Relaxed structures: Nb2W5

Biaxial strain was applied to Nb2W5 in the (11-20) plane. Positive strain is tensile. Indices refer to the conventional cell of the ordered crystal (R-3m). On the cubic axes of the simpler crystal in which Nb and W aren't told apart, (11-20) is of the type {110}. The atoms and the rest of the lattice relaxed, so that the only stress is the imposed one.

Nb2W5 (R-3m), relaxed in r2SCAN (VASP):
{"group": "R-3m", "cell": {"a": 4.526, "c": 19.473}, "sites": [["Nb", "6c", 0, 0, 0.2856], ["W", "3a", 0, 0, 0], ["W", "6c", 0, 0, 0.1418], ["W", "6c", 0, 0, 0.4308]]}

Nb2W5 (R-3m), relaxed in PBEsol (VASP):
{"group": "R-3m", "cell": {"a": 4.499, "c": 19.342}, "sites": [["Nb", "6c", 0, 0, 0.2855], ["W", "3a", 0, 0, 0], ["W", "6c", 0, 0, 0.1419], ["W", "6c", 0, 0, 0.4305]]}

Nb2W5 (R-3m), -2% biaxial strain in the (11-20) plane, relaxed in r2SCAN (VASP):
{"group": "C2/m", "cell": {"a": 7.682, "b": 4.613, "c": 6.857, "beta": 111.93}, "sites": [["Nb", "4i", 0.2145, 0.5, 0.1433], ["W", "2a", 0, 0, 0], ["W", "4i", 0.0698, 0.5, 0.7085], ["W", "4i", 0.1419, 0, 0.4256]]}

Nb2W5 (R-3m), -2% biaxial strain in the (11-20) plane, relaxed in PBEsol (VASP):
{"group": "C2/m", "cell": {"a": 7.636, "b": 4.582, "c": 6.812, "beta": 111.94}, "sites": [["Nb", "4i", 0.2145, 0.5, 0.1434], ["W", "2a", 0, 0, 0], ["W", "4i", 0.0699, 0.5, 0.7093], ["W", "4i", 0.142, 0, 0.4261]]}

Nb2W5 (R-3m), -1% biaxial strain in the (11-20) plane, relaxed in r2SCAN (VASP):
{"group": "C2/m", "cell": {"a": 7.761, "b": 4.568, "c": 6.927, "beta": 111.93}, "sites": [["Nb", "4i", 0.2144, 0.5, 0.1433], ["W", "2a", 0, 0, 0], ["W", "4i", 0.0695, 0.5, 0.7081], ["W", "4i", 0.1418, 0, 0.4255]]}

Nb2W5 (R-3m), -1% biaxial strain in the (11-20) plane, relaxed in PBEsol (VASP):
{"group": "C2/m", "cell": {"a": 7.714, "b": 4.54, "c": 6.881, "beta": 111.94}, "sites": [["Nb", "4i", 0.2145, 0.5, 0.1434], ["W", "2a", 0, 0, 0], ["W", "4i", 0.0697, 0.5, 0.7089], ["W", "4i", 0.142, 0, 0.426]]}

Nb2W5 (R-3m), +1% biaxial strain in the (11-20) plane, relaxed in r2SCAN (VASP):
{"group": "C2/m", "cell": {"a": 7.918, "b": 4.485, "c": 7.067, "beta": 111.93}, "sites": [["Nb", "4i", 0.2144, 0.5, 0.1432], ["W", "2a", 0, 0, 0], ["W", "4i", 0.0689, 0.5, 0.7073], ["W", "4i", 0.1417, 0, 0.4252]]}

Nb2W5 (R-3m), +1% biaxial strain in the (11-20) plane, relaxed in PBEsol (VASP):
{"group": "C2/m", "cell": {"a": 7.87, "b": 4.459, "c": 7.02, "beta": 111.94}, "sites": [["Nb", "4i", 0.2145, 0.5, 0.1434], ["W", "2a", 0, 0, 0], ["W", "4i", 0.0693, 0.5, 0.7082], ["W", "4i", 0.1419, 0, 0.4257]]}

Nb2W5 (R-3m), +2% biaxial strain in the (11-20) plane, relaxed in r2SCAN (VASP):
{"group": "C2/m", "cell": {"a": 7.996, "b": 4.444, "c": 7.137, "beta": 111.93}, "sites": [["Nb", "4i", 0.2144, 0.5, 0.1432], ["W", "2a", 0, 0, 0], ["W", "4i", 0.0685, 0.5, 0.7068], ["W", "4i", 0.1417, 0, 0.425]]}

Nb2W5 (R-3m), +2% biaxial strain in the (11-20) plane, relaxed in PBEsol (VASP):
{"group": "C2/m", "cell": {"a": 7.948, "b": 4.419, "c": 7.09, "beta": 111.94}, "sites": [["Nb", "4i", 0.2145, 0.5, 0.1434], ["W", "2a", 0, 0, 0], ["W", "4i", 0.069, 0.5, 0.7078], ["W", "4i", 0.1419, 0, 0.4256]]}

Nb2W5 (R-3m), +2% biaxial strain in the (11-20) plane, other dimensions held, relaxed in r2SCAN (VASP):
{"group": "C2/m", "cell": {"a": 7.996, "b": 4.526, "c": 7.137, "beta": 111.93}, "sites": [["Nb", "4i", 0.2144, 0.5, 0.1432], ["W", "2a", 0, 0, 0], ["W", "4i", 0.0686, 0.5, 0.7064], ["W", "4i", 0.1416, 0, 0.4248]]}

Nb2W5 (R-3m), +2% biaxial strain in the (11-20) plane, other dimensions held, relaxed in PBEsol (VASP):
{"group": "C2/m", "cell": {"a": 7.948, "b": 4.499, "c": 7.09, "beta": 111.94}, "sites": [["Nb", "4i", 0.2145, 0.5, 0.1434], ["W", "2a", 0, 0, 0], ["W", "4i", 0.069, 0.5, 0.7074], ["W", "4i", 0.1418, 0, 0.4254]]}
